Relaxed structures: CdNiTiTe4

Biaxial strain was applied to a sheet of CdNiTiTe4 in its plane. Positive strain is tensile. Only the atoms relaxed in the strained cells.

A sheet of CdNiTiTe4, +0.5% biaxial strain in its plane, spin-polarized, relaxed in PBE (VASP):
7
Lattice="1.9182 3.3224 0 -3.8364 0 0 0 0 23.6032" pbc="T T F"
Te 0 0 6.457
Cd -1.918 1.107 8.345
Te 0 2.215 10.622
Ni 0 0 11.973
Te -1.918 1.107 13.634
Ti 0 2.215 15.491
Te 0 0 17.137

A sheet of CdNiTiTe4, +1% biaxial strain in its plane, spin-polarized, relaxed in PBE (VASP):
7
Lattice="1.9277 3.3389 0 -3.8555 0 0 0 0 23.6032" pbc="T T F"
Te 0 0 6.491
Cd -1.928 1.113 8.359
Te 0 2.226 10.63
Ni 0 0 11.98
Te -1.928 1.113 13.62
Ti 0 2.226 15.471
Te 0 0 17.108

A sheet of CdNiTiTe4, +1.5% biaxial strain in its plane, spin-polarized, relaxed in PBE (VASP):
7
Lattice="1.9373 3.3555 0 -3.8746 0 0 0 0 23.6032" pbc="T T F"
Te 0 0 6.525
Cd -1.937 1.118 8.373
Te 0 2.237 10.637
Ni 0 0 11.985
Te -1.937 1.118 13.607
Ti 0 2.237 15.453
Te 0 0 17.079
